Relaxed structures: SnPbAs2

Shear strain was applied to SnPbAs2 between [11-20] and [1-100]. The strain is the decrease of the right angle between them, in hundredths of a radian. Indices refer to the conventional cell of the ordered crystal (R3m). Only the atoms relaxed in the strained cells.

SnPbAs2 (R3m), relaxed in r2SCAN+rVV10:
{"group": "R3m", "cell": {"a": 3.979, "c": 21.866}, "sites": [["As", "3a", 0, 0, 0.6025], ["As", "3a", 0, 0, 0.7613], ["Pb", "3a", 0, 0, 0.1811], ["Sn", "3a", 0, 0, 0.0116]]}

SnPbAs2 (R3m), +1.2% shear strain between [11-20] and [1-100], relaxed in r2SCAN+rVV10:
4
Lattice="-2.01 -3.4576 0 -1.9687 3.4337 0 1.9962 1.1605 -7.2886" pbc="T T T"
Sn -1.988 1.136 -7.034
As 0.006 0 -5.22
Pb -1.979 1.137 -3.329
As -2.001 -1.161 -1.403

SnPbAs2 (R3m), +1.2% shear strain between [11-20] and [1-100], relaxed in rVV10:
4
Lattice="-2.0731 -3.566 0 -2.0304 3.5414 0 2.0588 1.1969 -7.4542" pbc="T T T"
Sn -2.052 1.172 -7.231
As 0.009 0 -5.294
Pb -2.044 1.172 -3.441
As -2.061 -1.197 -1.406

SnPbAs2 (R3m), +2.4% shear strain between [11-20] and [1-100], relaxed in r2SCAN+rVV10:
4
Lattice="-2.0307 -3.4695 0 -1.948 3.4218 0 2.0031 1.1724 -7.2886" pbc="T T T"
Sn -1.987 1.125 -7.032
As 0.013 0 -5.223
Pb -1.968 1.125 -3.325
As -2.012 -1.173 -1.406

SnPbAs2 (R3m), +2.4% shear strain between [11-20] and [1-100], relaxed in rVV10:
4
Lattice="-2.0944 -3.5783 0 -2.0091 3.5291 0 2.066 1.2092 -7.4542" pbc="T T T"
Sn -2.051 1.16 -7.23
As 0.016 0 -5.295
Pb -2.035 1.16 -3.44
As -2.07 -1.209 -1.406

SnPbAs2 (R3m), +3.6% shear strain between [11-20] and [1-100], relaxed in r2SCAN+rVV10:
4
Lattice="-2.0514 -3.4814 0 -1.9273 3.4098 0 2.01 1.1844 -7.2886" pbc="T T T"
Sn -1.985 1.113 -7.031
As 0.02 0.001 -5.225
Pb -1.958 1.115 -3.325
As -2.024 -1.187 -1.405

SnPbAs2 (R3m), +3.6% shear strain between [11-20] and [1-100], relaxed in rVV10:
4
Lattice="-2.1157 -3.5907 0 -1.9878 3.5168 0 2.0731 1.2215 -7.4542" pbc="T T T"
Sn -2.05 1.148 -7.226
As 0.023 0 -5.301
Pb -2.026 1.147 -3.436
As -2.081 -1.222 -1.409
